Relaxed structures: TiAl

Hydrostatic pressure was applied to TiAl. The atoms and the lattice relaxed at each pressure.

TiAl (P4/mmm), at 3 GPa, relaxed in PBEsol (VASP):
{"group": "P4/mmm", "cell": {"a": 2.775, "c": 3.999}, "sites": [["Al", "1a", 0, 0, 0], ["Ti", "1d", 0.5, 0.5, 0.5]]}

TiAl (P4/mmm), at 9 GPa, relaxed in PBEsol (VASP):
{"group": "P4/mmm", "cell": {"a": 2.736, "c": 3.943}, "sites": [["Al", "1a", 0, 0, 0], ["Ti", "1d", 0.5, 0.5, 0.5]]}

TiAl (P4/mmm), at 9 GPa, relaxed in PBE (Quantum ESPRESSO):
{"group": "P4/mmm", "cell": {"a": 2.76, "c": 3.971}, "sites": [["Al", "1a", 0, 0, 0], ["Ti", "1d", 0.5, 0.5, 0.5]]}

TiAl (P4/mmm), at 9 GPa, relaxed in SCAN (VASP):
{"group": "P4/mmm", "cell": {"a": 2.751, "c": 3.973}, "sites": [["Al", "1a", 0, 0, 0], ["Ti", "1d", 0.5, 0.5, 0.5]]}
